Relaxed structures: In3GaP4

A uniaxial stress strained In3GaP4 along [111]. Positive strain is tensile. The atoms and the rest of the lattice relaxed, so that the only stress is the imposed one.

In3GaP4 (P-43m), -1% uniaxial strain along [111], relaxed in PBEsol (VASP):
{"group": "R3m", "cell": {"a": 8.174, "c": 9.889}, "sites": [["Ga", "3a", 0, 0, 0.9998], ["In", "9b", 0.1668, 0.3336, 0.3325], ["P", "3a", 0, 0, 0.2399], ["P", "9b", 0.1741, 0.3482, 0.5876]]}

In3GaP4 (P-43m), -2% uniaxial strain along [111], relaxed in PBEsol (VASP):
{"group": "R3m", "cell": {"a": 8.194, "c": 9.789}, "sites": [["Ga", "3a", 0, 0, 0.9995], ["In", "9b", 0.1669, 0.3338, 0.3316], ["P", "3a", 0, 0, 0.2408], ["P", "9b", 0.1742, 0.3484, 0.5883]]}

In3GaP4 (P-43m), -3% uniaxial strain along [111], relaxed in PBEsol (VASP):
{"group": "R3m", "cell": {"a": 8.214, "c": 9.689}, "sites": [["Ga", "3a", 0, 0, 0.9992], ["In", "9b", 0.167, 0.3341, 0.3306], ["P", "3a", 0, 0, 0.2419], ["P", "9b", 0.1743, 0.3487, 0.589]]}

In3GaP4 (P-43m), -3% uniaxial strain along [111], other dimensions held, relaxed in PBEsol (VASP):
{"group": "R3m", "cell": {"a": 8.156, "c": 9.689}, "sites": [["Ga", "3a", 0, 0, 0.9994], ["In", "9b", 0.167, 0.334, 0.331], ["P", "3a", 0, 0, 0.2414], ["P", "9b", 0.1744, 0.3488, 0.5887]]}
